Relaxed structures: Si3N4

One point defect at a time was put into Si3N4: N vacancy (site 1 of 4); Si vacancy (site 2 of 2); N interstitial. The perfect cell has 28 atoms. Its lattice was held, and the atoms relaxed.

Si3N4 (P31c), relaxed in PBEsol+D3 (SIESTA):
{"group": "P31c", "cell": {"a": 7.765, "c": 5.632}, "sites": [["N", "2a", 0, 0, 0.009], ["N", "2b", "1/3", "2/3", 0.8663], ["N", "6c", 0.001, 0.6822, 0.7622], ["N", "6c", 0.0454, 0.3888, 0.5324], ["Si", "6c", 0.0824, 0.5113, 0.8049], ["Si", "6c", 0.0854, 0.8318, 0.51]]}

A neutral N vacancy (site 1 of 4) in Si3N4 (P31c), 28-atom cell, spin-polarized, relaxed in PBEsol+D3 (SIESTA):
27
Lattice="5.6321 0 0 0 0 7.7652 0 -6.7249 3.8826" pbc="T T T"
N 2.736 -0.004 0.037
N 5.588 -0.007 0.004
N 4.079 -2.097 1.311
Si 2.593 -1.135 1.368
Si 1.091 -3.32 2.516
N 2.62 -4.15 2.719
Si 1.272 -0.53 3.516
N 0.861 -2.213 3.838
Si 2.741 -5.021 4.212
N 1.322 -4.557 5.112
N 4.133 -4.603 5.137
Si 5.57 -5.59 5.196
N 1.394 -0.004 5.245
N 4.19 -0.014 5.328
Si 1.091 -2.846 5.451
N 2.622 -2.306 6.098
Si 2.777 -0.572 6.145
Si 3.898 -3.437 6.416
N 5.403 -2.571 6.572
N 5.522 -6.378 6.742
Si 3.958 -6.162 7.572
N 3.61 -4.456 7.788
Si 5.497 -1.71 8.094
N 1.285 -2.28 8.899
Si 3.907 -3.827 9.375
Si 5.62 -6.171 9.996
N 5.43 -4.432 10.004

A neutral Si vacancy (site 2 of 2) in Si3N4 (P31c), 28-atom cell, spin-polarized, relaxed in PBEsol+D3 (SIESTA):
27
Lattice="5.6321 0 0 0 0 7.7652 0 -6.7249 3.8826" pbc="T T T"
Si 2.733 -1.127 1.341
N 4.134 -2.112 1.488
Si 1.089 -3.295 2.453
N 2.613 -4.172 2.718
N 2.599 -0.231 2.842
Si 1.081 -0.545 3.657
N 0.784 -2.254 3.835
N -0.001 -6.687 3.898
Si 2.747 -5.03 4.215
N 1.339 -4.603 5.14
N 4.128 -4.616 5.146
Si 5.562 -5.608 5.224
N 1.332 -0.021 5.297
Si 1.106 -2.893 5.44
N 2.637 -2.324 6.05
Si 2.749 -0.601 6.122
Si 3.935 -3.41 6.405
N 5.401 -2.518 6.438
N 5.436 -6.403 6.759
Si 3.908 -6.136 7.546
N 3.62 -4.424 7.776
N 2.807 -0.015 7.767
N 1.446 -2.236 8.908
N 4.129 -6.716 9.174
Si 3.921 -3.823 9.379
N 5.45 -4.448 9.947
Si 5.561 -6.195 10.023

A neutral N interstitial in Si3N4 (P31c), 28-atom cell, spin-polarized, relaxed in PBEsol (VASP):
29
Lattice="5.6348 0 0 0 0 7.7738 0 -6.7323 3.8869" pbc="T T T"
Si 2.759 -1.1 1.221
Si 1.099 -3.226 2.503
N 2.65 -0.389 2.8
N 2.663 -3.831 2.975
Si 1.112 -0.569 3.61
N 0.696 -2.227 3.857
Si 2.808 -4.972 4.228
N 4.307 -4.522 4.945
Si 0.015 -5.584 5.135
N 1.406 -4.579 5.163
N 1.329 -0.029 5.254
Si 1.18 -2.859 5.402
N 2.721 -2.255 5.977
Si 2.79 -0.508 6.051
Si 4.061 -3.33 6.185
N 5.549 -2.548 6.539
N 5.5 -6.469 6.63
N 3.617 -4.589 7.29
Si 3.967 -6.29 7.41
Si 5.603 -1.659 8.022
N 2.898 -4.501 8.417
N 4.174 -2.086 8.906
N 1.333 -2.085 8.972
N 4.2 -6.717 9.085
Si 3.877 -3.669 9.549
Si 5.588 -6.113 9.937
N 5.459 -4.363 9.882
N 2.796 -6.668 11.588
N 5.622 -6.689 11.577

A neutral N interstitial in Si3N4 (P31c), 28-atom cell, spin-polarized, relaxed in PBEsol+D3 (SIESTA):
29
Lattice="5.6321 0 0 0 0 7.7652 0 -6.7249 3.8826" pbc="T T T"
Si 2.761 -1.1 1.213
Si 1.098 -3.226 2.497
N 2.645 -0.402 2.795
N 2.671 -3.795 2.996
Si 1.107 -0.578 3.601
N 0.66 -2.232 3.852
Si 2.816 -4.961 4.229
N 4.322 -4.501 4.933
Si 0.024 -5.573 5.129
N 1.425 -4.58 5.187
N 1.334 -0.026 5.24
N 4.204 0 5.182
Si 1.178 -2.856 5.397
N 2.715 -2.251 5.984
Si 2.791 -0.505 6.041
Si 4.057 -3.326 6.191
N 5.544 -2.541 6.532
N 5.494 -6.472 6.61
N 3.6 -4.591 7.291
Si 3.966 -6.294 7.392
Si 5.606 -1.655 8.012
N 2.855 -4.485 8.42
N 1.343 -2.094 8.95
N 4.181 -2.08 8.9
Si 3.873 -3.664 9.539
Si 5.586 -6.108 9.919
N 5.456 -4.362 9.856
N 2.8 -6.654 11.572
N 5.624 -6.678 11.56
